Relaxed structures: InAl2P2As

In InAl2P2As, every As atom was replaced by N or Sb. Each began in the structure of InAl2P2As, and the atoms and the lattice relaxed within its symmetry.

InAl2P2As (Imm2), relaxed in r2SCAN (VASP):
{"group": "Imm2", "cell": {"a": 3.999, "b": 12.06, "c": 5.676}, "sites": [["Al", "4d", 0, 0.3268, 0.9954], ["As", "2b", 0, 0.5, 0.2199], ["In", "2a", 0, 0, 0.0119], ["P", "4d", 0, 0.1764, 0.2637]]}

InAl2P2Sb (Imm2), relaxed in PBEsol (VASP):
{"group": "Imm2", "cell": {"a": 4.086, "b": 12.4, "c": 5.799}, "sites": [["Al", "4d", 0, 0.3177, 0.9833], ["In", "2a", 0, 0, 0.0381], ["P", "4d", 0, 0.1779, 0.2619], ["Sb", "2b", 0, 0.5, 0.2214]]}

InAl2P2Sb (Imm2), held on the lattice of InAl2P2As, relaxed in r2SCAN (VASP):
{"group": "Imm2", "cell": {"a": 3.999, "b": 12.06, "c": 5.676}, "sites": [["Al", "4d", 0, 0.3174, 0.0182], ["In", "2a", 0, 0, 0.9602], ["P", "4d", 0, 0.1789, 0.7364], ["Sb", "2b", 0, 0.5, 0.7806]]}

InAl2P2Sb (Imm2), held on the lattice of InAl2P2As, relaxed in PBEsol (VASP):
{"group": "Imm2", "cell": {"a": 3.998, "b": 12.041, "c": 5.666}, "sites": [["Al", "4d", 0, 0.3172, 0.0185], ["In", "2a", 0, 0, 0.9601], ["P", "4d", 0, 0.1783, 0.7364], ["Sb", "2b", 0, 0.5, 0.78]]}
